Relaxed structures: CuAuSn

Biaxial strain was applied to CuAuSn in the (110) plane. Positive strain is tensile. Indices refer to the conventional cell of the ordered crystal (I4/mmm). On the tetragonal axes of the simpler crystal in which Sn and Au aren't told apart, (110) is of the type {100}. The atoms and the rest of the lattice relaxed, so that the only stress is the imposed one.

CuAuSn (I4/mmm), -1.5% biaxial strain in the (110) plane, relaxed in PBE (VASP):
{"group": "Fmmm", "cell": {"a": 5.807, "b": 6.006, "c": 12.762}, "sites": [["Au", "8i", 0, 0, 0.1304], ["Cu", "8e", 0.25, 0.25, 0], ["Sn", "8i", 0, 0, 0.3459]]}

CuAuSn (I4/mmm), -3% biaxial strain in the (110) plane, relaxed in PBE (VASP):
{"group": "Fmmm", "cell": {"a": 5.719, "b": 6.154, "c": 12.568}, "sites": [["Au", "8i", 0, 0, 0.13], ["Cu", "8e", 0.25, 0.25, 0], ["Sn", "8i", 0, 0, 0.3473]]}

CuAuSn (I4/mmm), -4.5% biaxial strain in the (110) plane, relaxed in PBE (VASP):
{"group": "Fmmm", "cell": {"a": 5.63, "b": 6.375, "c": 12.373}, "sites": [["Au", "8i", 0, 0, 0.1286], ["Cu", "8e", 0.25, 0.25, 0], ["Sn", "8i", 0, 0, 0.3488]]}

CuAuSn (I4/mmm), -4.5% biaxial strain in the (110) plane, other dimensions held, relaxed in PBE (VASP):
{"group": "Fmmm", "cell": {"a": 5.63, "b": 5.895, "c": 12.373}, "sites": [["Au", "8i", 0, 0, 0.1322], ["Cu", "8e", 0.25, 0.25, 0], ["Sn", "8i", 0, 0, 0.3472]]}
